Relaxed structures: Fe3Co3Ni2

In Fe3Co3Ni2, every Fe atom was replaced by Mn or Ru. Each began in the structure of Fe3Co3Ni2, and the atoms and the lattice relaxed within its symmetry.

Fe3Co3Ni2 (Immm), spin-polarized, relaxed in r2SCAN:
{"group": "Immm", "cell": {"a": 2.907, "b": 3.942, "c": 15.634}, "sites": [["Co", "2c", 0, 0, 0.5], ["Co", "4j", 0, 0.5, 0.374], ["Fe", "2a", 0, 0, 0], ["Fe", "4j", 0, 0.5, 0.1277], ["Ni", "4i", 0, 0, 0.2508]]}

Fe3Co3Ni2 (Immm), spin-polarized, relaxed in HSE06:
{"group": "Immm", "cell": {"a": 2.904, "b": 4.024, "c": 15.888}, "sites": [["Co", "2c", 0, 0, 0.5], ["Co", "4j", 0, 0.5, 0.3739], ["Fe", "2a", 0, 0, 0], ["Fe", "4j", 0, 0.5, 0.1272], ["Ni", "4i", 0, 0, 0.2504]]}

Mn3Co3Ni2 (Immm), spin-polarized, relaxed in r2SCAN (doubtful):
{"group": "Immm", "cell": {"a": 2.88, "b": 4.03, "c": 16.111}, "sites": [["Co", "2c", 0, 0, 0.5], ["Co", "4j", 0, 0.5, 0.3688], ["Mn", "2a", 0, 0, 0], ["Mn", "4j", 0, 0.5, 0.1236], ["Ni", "4i", 0, 0, 0.2488]]}

Ru3Co3Ni2 (Immm), held on the lattice of Fe3Co3Ni2, spin-polarized, relaxed in PBEsol:
{"group": "Immm", "cell": {"a": 2.96, "b": 3.826, "c": 15.312}, "sites": [["Co", "2c", 0, 0, 0.5], ["Co", "4j", 0, 0.5, 0.3735], ["Ni", "4i", 0, 0, 0.2468], ["Ru", "2a", 0, 0, 0], ["Ru", "4j", 0, 0.5, 0.1268]]}

Ru3Co3Ni2 (Immm), held on the lattice of Fe3Co3Ni2, spin-polarized, relaxed in r2SCAN (doubtful):
{"group": "Immm", "cell": {"a": 2.907, "b": 3.942, "c": 15.634}, "sites": [["Co", "2c", 0, 0, 0.5], ["Co", "4j", 0, 0.5, 0.369], ["Ni", "4i", 0, 0, 0.2477], ["Ru", "2a", 0, 0, 0], ["Ru", "4j", 0, 0.5, 0.128]]}

Ru3Co3Ni2 (Immm), held on the lattice of Fe3Co3Ni2, spin-polarized, relaxed in HSE06 (doubtful):
{"group": "Immm", "cell": {"a": 2.905, "b": 4.023, "c": 15.887}, "sites": [["Co", "2c", 0, 0, 0.5], ["Co", "4j", 0, 0.5, 0.3716], ["Ni", "4i", 0, 0, 0.246], ["Ru", "2a", 0, 0, 0], ["Ru", "4j", 0, 0.5, 0.1304]]}
